Relaxed structures: HfSiC2

The Si and Hf atoms of HfSiC2 were arranged in different patterns on the sites that they share. All patterns used one cell of 16 atoms with 8 of these sites, and the atoms and the lattice relaxed.

HfSiC2 (P3m1), P3m1 order with 25% unlike pairs, relaxed in PBE (VASP):
{"group": "P3m1", "cell": {"a": 3.319, "c": 11.122}, "sites": [["C", "1a", 0, 0, 0.7493], ["C", "1b", "1/3", "2/3", 0.2476], ["C", "1c", "2/3", "1/3", 0.5252], ["C", "1c", "2/3", "1/3", 0.972], ["Hf", "1b", "1/3", "2/3", 0.0512], ["Hf", "1c", "2/3", "1/3", 0.3244], ["Si", "1a", 0, 0, 0.5762], ["Si", "1c", "2/3", "1/3", 0.8021]]}

HfSiC2 (P63mc), P3m1 order with 50% unlike pairs, relaxed in PBE (VASP):
{"group": "P6_3mc", "cell": {"a": 3.308, "c": 11.184}, "sites": [["C", "2a", 0, 0, 0.0161], ["C", "2b", "1/3", "2/3", 0.7376], ["Hf", "2b", "1/3", "2/3", 0.9363], ["Si", "2a", 0, 0, 0.1861]]}

HfSiC2 (P3m1), P3m1 order with 38% unlike pairs, relaxed in PBE (VASP):
{"group": "P3m1", "cell": {"a": 3.327, "c": 22.158}, "sites": [["C", "1a", 0, 0, 0.3737], ["C", "1a", 0, 0, 0.8753], ["C", "1b", "1/3", "2/3", 0.1234], ["C", "1b", "1/3", "2/3", 0.625], ["C", "1c", "2/3", "1/3", 0.0144], ["C", "1c", "2/3", "1/3", 0.2612], ["C", "1c", "2/3", "1/3", 0.4853], ["C", "1c", "2/3", "1/3", 0.737], ["Hf", "1a", 0, 0, 0.7767], ["Hf", "1b", "1/3", "2/3", 0.5246], ["Hf", "1c", "2/3", "1/3", 0.1606], ["Hf", "1c", "2/3", "1/3", 0.9135], ["Si", "1a", 0, 0, 0.2867], ["Si", "1b", "1/3", "2/3", 0.0396], ["Si", "1c", "2/3", "1/3", 0.3999], ["Si", "1c", "2/3", "1/3", 0.651]]}

HfSiC2 (P3m1), P3m1 order with 12% unlike pairs, relaxed in PBE (VASP):
{"group": "P3m1", "cell": {"a": 3.324, "c": 22.143}, "sites": [["C", "1a", 0, 0, 0.3755], ["C", "1a", 0, 0, 0.8726], ["C", "1b", "1/3", "2/3", 0.1503], ["C", "1b", "1/3", "2/3", 0.5984], ["C", "1c", "2/3", "1/3", 0.0111], ["C", "1c", "2/3", "1/3", 0.2622], ["C", "1c", "2/3", "1/3", 0.4879], ["C", "1c", "2/3", "1/3", 0.736], ["Hf", "1a", 0, 0, 0.7744], ["Hf", "1b", "1/3", "2/3", 0.0498], ["Hf", "1c", "2/3", "1/3", 0.6373], ["Hf", "1c", "2/3", "1/3", 0.9121], ["Si", "1a", 0, 0, 0.2888], ["Si", "1b", "1/3", "2/3", 0.5147], ["Si", "1c", "2/3", "1/3", 0.1755], ["Si", "1c", "2/3", "1/3", 0.4016]]}
